Relaxed structures: SrHfN2

In SrHfN2, every Hf atom was replaced by Ti or Zr. Each began in the structure of SrHfN2, and the atoms and the lattice relaxed within its symmetry.

SrHfN2 (R-3m), relaxed in PBEsol:
{"group": "R-3m", "cell": {"a": 3.32, "c": 17.583}, "sites": [["Hf", "3b", 0, 0, 0.5], ["N", "6c", 0, 0, 0.2331], ["Sr", "3a", 0, 0, 0]]}

SrHfN2 (R-3m), relaxed in r2SCAN:
{"group": "R-3m", "cell": {"a": 3.341, "c": 17.712}, "sites": [["Hf", "3b", 0, 0, 0.5], ["N", "6c", 0, 0, 0.2328], ["Sr", "3a", 0, 0, 0]]}

SrZrN2 (R-3m), relaxed in PBEsol:
{"group": "R-3m", "cell": {"a": 3.347, "c": 17.612}, "sites": [["N", "6c", 0, 0, 0.2337], ["Sr", "3a", 0, 0, 0], ["Zr", "3b", 0, 0, 0.5]]}

SrTiN2 (R-3m), held on the lattice of SrHfN2, relaxed in PBEsol:
{"group": "R-3m", "cell": {"a": 3.32, "c": 17.583}, "sites": [["N", "6c", 0, 0, 0.2294], ["Sr", "3a", 0, 0, 0], ["Ti", "3b", 0, 0, 0.5]]}
